Ba2CuPtGe6 (Amm2)

Ba2CuPtGe6 was built from BaCuGe3 (I4mm) by replacing 50% of the Cu by Ag in an ordered pattern, then replacing Ag by Pt.

Method
Structure relaxed by r2SCAN in our DFT code. Relaxed separately: PBEsol (our DFT code), the machine-learned potential MACE-MPA-0 and OFR2 (VASP).

Computing times, on virtual CPUs of a shared AMD EPYC server
Method | k-points | One run
r2SCAN (our DFT code) | 6×6×5 | 2.5 min on 1 CPU
PBEsol (our DFT code) | 6×6×5 | 85 s on 1 CPU
r2SCAN (our DFT code, second run) | 6×6×5 | 2 min on 1 CPU
OFR2 (VASP) | 6×6×5 | not given
HSE06 (our DFT code) | 6×6×5 | 2.5 min on 8 CPUs
MACE-MPA-0 | n/a | under 1 s on 1 CPU
One run is the wall time to compute the 10-atom cell from scratch, at fixed geometry with those k-points, plus any analysis of its bands, orbitals and charges, which differs between methods.

OFR2 is an orbital-free form of r2SCAN, made for metals, which takes the density's Laplacian in place of the kinetic energy density. The density of states is a broadened average over interpolated bands, and can be 20% or more from the value at the Fermi level itself.

Structure
data_Ba2CuPtGe6
_symmetry_space_group_name_H-M 'Amm2'
_symmetry_Int_Tables_number 38
_cell_length_a 6.482
_cell_length_b 6.473
_cell_length_c 10.224
_cell_angle_alpha 90
_cell_angle_beta 90
_cell_angle_gamma 90
loop_
_atom_site_label
_atom_site_fract_x
_atom_site_fract_y
_atom_site_fract_z
Pt1 0.5 0 0.1463
Cu1 0 0 0.6444
Ge1 0 0 0.393
Ge2 0.5 0 0.8951
Ge3 0.2496 0.2511 0.2499
Ba1 0 0 0.9979
Ba2 0.5 0 0.4974

Stability
At 0 K, r2SCAN finds no imaginary vibration at the zone centre.

Properties
Property | r2SCAN | PBEsol | MACE-MPA-0 | OFR2
Formation energy (eV/atom) | −0.520 | −0.564 | −0.489 | −0.533
Volume per atom (Å³) | 21.45 | 20.81 | 22.17 | 20.92
Bulk modulus (GPa) | n/a | 77 | 62 | n/a
Density of states at E_F (states/eV per atom) | 0.32 | 0.32 | n/a | 0.33
Shear modulus (GPa) | n/a | 45 | 29 | n/a
Debye temperature from elasticity (K) | n/a | 290 | 237 | n/a
Highest phonon at Γ (cm⁻¹) | 215 | 220 | 187 | n/a

It has no band gap in r2SCAN. It has none in HSE06 either. TM in the program VASP has no result, as its relaxation didn't settle in 14 steps.